KCr3Si2O9 (Cmcm)

The starting structure is that of KV3Ge2O9 (C2/c), with V replaced by Cr, and Ge replaced by Si.

VASP relaxed the atoms and the lattice in PBE+U, with PBE PAW potentials (O, Si, K_sv, Cr_pv), a 520 eV cutoff, Gaussian smearing of 0.05 eV, U = 3.7 eV on Cr d and 5×5×2 k-points along the computed cell's own vectors. r2SCAN was run once at that geometry, with no U, from the same starting spins. Its potential for Cr has the 3p shell in the core. The spins are collinear and spin–orbit coupling is left out, so no moment has an orbital part. An atom's moment is the part within a sphere round it, so the atoms' moments needn't add up to the cell's. In a test, such moments on V to Ni lay typically 0.2 to 0.4 μB from measured ordered moments. In a test, a search of spin orders like the one below ended with antiparallel spins for three in four known antiferromagnets, and with parallel ones for seven in eight ferromagnets.

Computing times, on virtual CPUs of a shared Intel Xeon server
Method | k-points | Work | Runs | Total CPU time
PBE+U (VASP) | 5×5×2 | 1 cell of 30 atoms, relaxed | 17 | 14 h
r2SCAN (VASP) | 5×5×2 | 1 cell of 30 atoms, fixed geometry | 1 | 98 min
A total includes any relaxation, mostly from another method's geometry, and further runs for band edges, spin states, other properties or references, whose cells and meshes can differ.

The relaxed crystal lies within 0.1 Å of the higher symmetry P63/mmc. In a test of crystals so near a higher symmetry, about one in twenty had stopped over 1 meV per atom short of its minimum. The PBE+U formation energy is against the pure elements, each relaxed by the same method but with no U on Cr. It includes the fitted corrections of Wang et al. (2021) that the Materials Project uses: −0.687 eV for each O and −1.999 eV for each Cr. In a test on known compounds, such values lay typically 0.05 eV per atom from measured enthalpies, and over 0.18 in one case of ten. It doesn't show whether the crystal is stable against other compounds.

Net spin moment of the 30-atom cell: PBE+U gives 0.00 μB, r2SCAN gives 0.00 μB
Formation energy: PBE+U gives −2.709 eV/atom
Volume: PBE+U gives 12.82 Å³ per atom

In PBE+U the state given has antiparallel spins that cancel, and a gap at the computed k-points. Its spins started with sizes of 4 μB on Cr. The crystal was first relaxed from a start with parallel spins, and two other patterns of signs were then tried at that geometry. The lower lay 11 meV per atom of Cr below the first state, so it was relaxed in its turn and is the one given. The first had parallel spins, with a net moment of 18.00 μB for this cell. An order that wasn't tried may lie lower. The relaxation kept the symmetry of the atoms and their starting spins. Any distortions of under 0.02 Å were then averaged out. The crystal started in the space group C2/c and ended in Cmcm. That change may belong to this one state at 0 K, and need not be seen in a sample.

The crystal is orthorhombic (Cmcm). Its 30-atom cell in fractional coordinates:
a, b, c = 5.784, 5.813, 13.227 Å; α, β, γ = 90°, 90°, 120.17°
O 0.9993 0.9996 0.75
O 0.0007 0.0004 0.25
O 0.6652 0.3326 0.574
O 0.3348 0.6674 0.426
O 0.3348 0.6674 0.074
O 0.6652 0.3326 0.926
O 0.6827 0.8413 0.5876
O 0.1572 0.3153 0.5878
O 0.1572 0.8419 0.5878
O 0.3173 0.1587 0.4124
O 0.8428 0.6847 0.4122
O 0.8428 0.1581 0.4122
O 0.3173 0.1587 0.0876
O 0.8428 0.6847 0.0878
O 0.8428 0.1581 0.0878
O 0.6827 0.8413 0.9124
O 0.1572 0.3153 0.9122
O 0.1572 0.8419 0.9122
Si 0.9995 0.9997 0.6258
Si 0.0005 0.0003 0.3742
Si 0.0005 0.0003 0.1258
Si 0.9995 0.9997 0.8742
K 0.331 0.6655 0.75
K 0.669 0.3345 0.25
Cr 0 0.5 0.5
Cr 0.5 0.5 0
Cr 0 0.5 0
Cr 0.5 0 0.5
Cr 0.5 0.5 0.5
Cr 0.5 0 0

Spin moments in μB, in the same order of atoms:
PBE+U: 0.00 0.00 0.00 0.00 0.00 0.00 0.02 0.00 0.00 0.02 0.00 0.00 −0.02 0.00 0.00 −0.02 0.00 0.00 0.00 0.00 0.00 0.00 0.00 0.00 2.87 2.90 −2.87 −2.90 −2.90 2.90
r2SCAN: 0.00 0.00 −0.02 −0.02 0.02 0.02 0.00 0.00 0.00 0.00 0.00 0.00 0.00 0.00 0.00 0.00 0.00 0.00 0.00 0.00 0.00 0.00 0.00 0.00 2.79 2.83 −2.79 −2.83 −2.83 2.83